Tetragonal AgCaAsO4 from first principles

AgCaAsO4 was built from AgZnAsO4 (I-4) by replacing Zn by Ca.

Structure relaxed by HSE06 in the program VASP. Also run on that structure: MGGAC (VASP). Relaxed separately: r2SCAN (VASP) and the machine-learned potential MACE-MPA-0.

Computing times, on virtual CPUs of a shared Intel Xeon server
Method | k-points | One run
HSE06 (VASP) | 3×3×3 | 9.1 min on 2 CPUs
r2SCAN (VASP) | 7×7×7 | 7.2 min on 2 CPUs
MGGAC (VASP) | 7×7×7 | 12 min on 1 CPU
MACE-MPA-0 | n/a | under 1 s on 1 CPU
One run is the wall time to compute the 7-atom cell from scratch, at fixed geometry with those k-points, plus any analysis of its bands, orbitals and charges, which differs between methods. Semilocal runs correct the energies, forces and stresses of HSE06 (VASP) for a coarse k-mesh, and a single run's time leaves them out.

The cell's proportions changed by 28% as it relaxed. MGGAC is a meta-GGA whose exchange comes from a model hole and depends on the kinetic energy density alone. The HSE06 k-mesh is coarse, which can put its gap about 0.05 eV off.

data_AgCaAsO4
_symmetry_space_group_name_H-M 'I-4'
_symmetry_Int_Tables_number 82
_cell_length_a 4.933
_cell_length_b 4.933
_cell_length_c 10.264
_cell_angle_alpha 90
_cell_angle_beta 90
_cell_angle_gamma 90
loop_
_atom_site_label
_atom_site_fract_x
_atom_site_fract_y
_atom_site_fract_z
O1 0.3333 0.28 0.0983
Ca1 0.5 0 0.25
As1 0 0 0.5
Ag1 0 0 0

Ca has 4 O at 2.24 Å; Ag has 4 O at 2.37 Å; As has 4 O at 1.69 Å.

Property | Method and value
Band gap (eV) | HSE06 gives 3.22, r2SCAN gives 1.89, MGGAC gives 2.12
Formation energy (eV/atom) | HSE06 gives −1.655, r2SCAN gives −1.718, MACE-MPA-0 gives −1.717
Volume per atom (Å³) | HSE06 gives 17.84, r2SCAN gives 17.50, MACE-MPA-0 gives 18.50
Bulk modulus (GPa) | MACE-MPA-0 gives 40
Harmonic-mean electron mass (m_e) | r2SCAN gives 0.465
Harmonic-mean hole mass (m_e) | r2SCAN gives 2.59
Shear modulus (GPa) | MACE-MPA-0 gives 13
Highest TO phonon at Γ (cm⁻¹) | MACE-MPA-0 gives 782

In HSE06 the gap is indirect.

At 0 K, PBEsol in the program Quantum ESPRESSO finds no imaginary vibration at the zone centre.